Relaxed structures: CaBiO3

Hydrostatic pressure was applied to CaBiO3. The atoms and the lattice relaxed at each pressure.

CaBiO3 (R3), at 5 GPa, relaxed in r2SCAN:
{"group": "R3", "cell": {"a": 5.826, "c": 14.406}, "sites": [["Bi", "3a", 0, 0, 0.2839], ["Bi", "3a", 0, 0, 0.502], ["Ca", "3a", 0, 0, 0.0027], ["Ca", "3a", 0, 0, 0.7764], ["O", "9b", 0.0085, 0.4027, 0.5506], ["O", "9b", 0.0125, 0.7367, 0.3853]]}

CaBiO3 (R3), at 5 GPa, relaxed in PBEsol:
{"group": "R3", "cell": {"a": 5.798, "c": 14.429}, "sites": [["Bi", "3a", 0, 0, 0.2842], ["Bi", "3a", 0, 0, 0.5022], ["Ca", "3a", 0, 0, 0.002], ["Ca", "3a", 0, 0, 0.7762], ["O", "9b", 0.0115, 0.7336, 0.3851], ["O", "9b", 0.0115, 0.4022, 0.5509]]}

CaBiO3 (R3), at 5 GPa, relaxed in r2SCAN+D3(BJ)-ATM:
{"group": "R3", "cell": {"a": 5.816, "c": 14.322}, "sites": [["Bi", "3a", 0, 0, 0.4971], ["Bi", "3a", 0, 0, 0.7163], ["Ca", "3a", 0, 0, 0.2241], ["Ca", "3a", 0, 0, 0.9968], ["O", "9b", 0.0697, 0.3421, 0.7831], ["O", "9b", 0.0699, 0.6788, 0.2813]]}

CaBiO3 (R3), at 10 GPa, relaxed in r2SCAN:
{"group": "R3", "cell": {"a": 5.788, "c": 14.004}, "sites": [["Bi", "3a", 0, 0, 0.283], ["Bi", "3a", 0, 0, 0.506], ["Ca", "3a", 0, 0, 0.005], ["Ca", "3a", 0, 0, 0.7738], ["O", "9b", 0.01, 0.4046, 0.549], ["O", "9b", 0.0109, 0.7362, 0.386]]}

CaBiO3 (R3), at 10 GPa, relaxed in PBEsol:
{"group": "R3", "cell": {"a": 5.76, "c": 14.009}, "sites": [["Bi", "3a", 0, 0, 0.2832], ["Bi", "3a", 0, 0, 0.5063], ["Ca", "3a", 0, 0, 0.0043], ["Ca", "3a", 0, 0, 0.7736], ["O", "9b", 0.0099, 0.7332, 0.3859], ["O", "9b", 0.0132, 0.405, 0.5492]]}

CaBiO3 (R3), at 10 GPa, relaxed in r2SCAN+D3(BJ)-ATM:
{"group": "R3", "cell": {"a": 5.78, "c": 13.916}, "sites": [["Bi", "3a", 0, 0, 0.2827], ["Bi", "3a", 0, 0, 0.5068], ["Ca", "3a", 0, 0, 0.0054], ["Ca", "3a", 0, 0, 0.7732], ["O", "9b", 0.0103, 0.4051, 0.5487], ["O", "9b", 0.0104, 0.7361, 0.3862]]}

CaBiO3 (R3), at 15 GPa, relaxed in r2SCAN:
{"group": "R3", "cell": {"a": 5.758, "c": 13.625}, "sites": [["Bi", "3a", 0, 0, 0.2819], ["Bi", "3a", 0, 0, 0.5096], ["Ca", "3a", 0, 0, 0.007], ["Ca", "3a", 0, 0, 0.7708], ["O", "9b", 0.0088, 0.736, 0.387], ["O", "9b", 0.0115, 0.4065, 0.5475]]}

CaBiO3 (R3), at 15 GPa, relaxed in PBEsol:
{"group": "R3", "cell": {"a": 5.733, "c": 13.608}, "sites": [["Bi", "3a", 0, 0, 0.282], ["Bi", "3a", 0, 0, 0.5101], ["Ca", "3a", 0, 0, 0.0063], ["Ca", "3a", 0, 0, 0.7704], ["O", "9b", 0.0077, 0.7331, 0.387], ["O", "9b", 0.0148, 0.4075, 0.5476]]}

CaBiO3 (R3), at 15 GPa, relaxed in r2SCAN+D3(BJ)-ATM:
{"group": "R3", "cell": {"a": 5.751, "c": 13.544}, "sites": [["Bi", "3a", 0, 0, 0.2817], ["Bi", "3a", 0, 0, 0.5104], ["Ca", "3a", 0, 0, 0.0074], ["Ca", "3a", 0, 0, 0.7701], ["O", "9b", 0.0083, 0.7359, 0.3872], ["O", "9b", 0.0119, 0.4069, 0.5472]]}
